Relaxed structures: SnSe

In a sheet of SnSe, every Se atom was replaced by S or Te. Each began in the structure of SnSe, and the atoms and the in-plane lattice relaxed within its symmetry.

A sheet of SnS, held on the lattice of SnSe, relaxed in PBEsol (GPAW):
4
Lattice="4.231 0 0 0 4.2327 0 0 0 15.7828" pbc="T T F"
Sn 3.173 3.811 6.53
S 1.058 2.038 6.729
S 3.173 4.154 9.054
Sn 1.058 1.695 9.253
